Relaxed structures: Y2HfP3

One point defect at a time was put into Y2HfP3: Y vacancy; Hf-on-Y antisite; Hf vacancy. The perfect cell has 30 atoms. Its lattice was held, and the atoms relaxed.

A neutral Y vacancy in Y2HfP3 (I4/mmm), 30-atom cell, relaxed in r2SCAN:
{"group": "I4", "cell": {"a": 8.733, "c": 16.481}, "sites": [["Hf", "2a", 0, 0, 0.4003], ["Hf", "8c", 0.0982, 0.7052, 0.9031], ["P", "2a", 0, 0, 0.2446], ["P", "2a", 0, 0, 0.5609], ["P", "2a", 0, 0, 0.9041], ["P", "8c", 0.0991, 0.6995, 0.7396], ["P", "8c", 0.1, 0.7029, 0.0587], ["P", "8c", 0.1009, 0.6994, 0.3992], ["Y", "2a", 0, 0, 0.7343], ["Y", "8c", 0.0993, 0.7032, 0.231], ["Y", "8c", 0.1018, 0.6975, 0.5657]]}

A neutral Y vacancy in Y2HfP3 (I4/mmm), 30-atom cell, relaxed in PBEsol:
{"group": "I4", "cell": {"a": 8.627, "c": 16.289}, "sites": [["Hf", "2a", 0, 0, 0.4002], ["Hf", "8c", 0.0991, 0.7038, 0.9023], ["P", "2a", 0, 0, 0.2427], ["P", "2a", 0, 0, 0.5616], ["P", "2a", 0, 0, 0.9063], ["P", "8c", 0.099, 0.6995, 0.7391], ["P", "8c", 0.0993, 0.7072, 0.0591], ["P", "8c", 0.1001, 0.6994, 0.3992], ["Y", "2a", 0, 0, 0.7351], ["Y", "8c", 0.0995, 0.7029, 0.2311], ["Y", "8c", 0.0999, 0.6973, 0.566]]}

A neutral Hf-on-Y antisite in Y2HfP3 (I4/mmm), 30-atom cell, relaxed in r2SCAN:
{"group": "I4", "cell": {"a": 8.733, "c": 16.481}, "sites": [["Hf", "2a", 0, 0, 0.0664], ["Hf", "2a", 0, 0, 0.3982], ["Hf", "8c", 0.0982, 0.7025, 0.9], ["P", "2a", 0, 0, 0.2336], ["P", "2a", 0, 0, 0.5596], ["P", "2a", 0, 0, 0.9053], ["P", "8c", 0.0982, 0.7108, 0.0606], ["P", "8c", 0.0992, 0.6998, 0.4001], ["P", "8c", 0.0994, 0.6998, 0.7397], ["Y", "2a", 0, 0, 0.7353], ["Y", "8c", 0.096, 0.6982, 0.5671], ["Y", "8c", 0.0999, 0.7012, 0.2328]]}

A neutral Hf-on-Y antisite in Y2HfP3 (I4/mmm), 30-atom cell, relaxed in PBEsol:
{"group": "I4", "cell": {"a": 8.627, "c": 16.289}, "sites": [["Hf", "2a", 0, 0, 0.0672], ["Hf", "2a", 0, 0, 0.3981], ["Hf", "8c", 0.0995, 0.7012, 0.9], ["P", "2a", 0, 0, 0.2334], ["P", "2a", 0, 0, 0.5601], ["P", "2a", 0, 0, 0.9051], ["P", "8c", 0.0986, 0.7105, 0.061], ["P", "8c", 0.0994, 0.6997, 0.4], ["P", "8c", 0.0994, 0.6996, 0.7393], ["Y", "2a", 0, 0, 0.7351], ["Y", "8c", 0.0959, 0.698, 0.5673], ["Y", "8c", 0.1001, 0.7011, 0.2326]]}

A neutral Hf vacancy in Y2HfP3 (I4/mmm), 30-atom cell, relaxed in r2SCAN:
{"group": "I4/m", "cell": {"a": 8.733, "c": 16.481}, "sites": [["Hf", "8h", 0.1052, 0.6961, 0.5], ["P", "2b", 0, 0, 0.5], ["P", "4e", 0, 0, 0.1674], ["P", "8h", 0.1042, 0.6842, 0], ["P", "16i", 0.1006, 0.6991, 0.3397], ["Y", "4e", 0, 0, 0.3344], ["Y", "16i", 0.0988, 0.7035, 0.1657]]}

A neutral Hf vacancy in Y2HfP3 (I4/mmm), 30-atom cell, relaxed in PBEsol:
{"group": "I4/m", "cell": {"a": 8.627, "c": 16.289}, "sites": [["Hf", "8h", 0.1055, 0.6977, 0.5], ["P", "2b", 0, 0, 0.5], ["P", "4e", 0, 0, 0.1653], ["P", "8h", 0.1033, 0.6876, 0], ["P", "16i", 0.1004, 0.6993, 0.3392], ["Y", "4e", 0, 0, 0.3338], ["Y", "16i", 0.099, 0.7027, 0.1661]]}
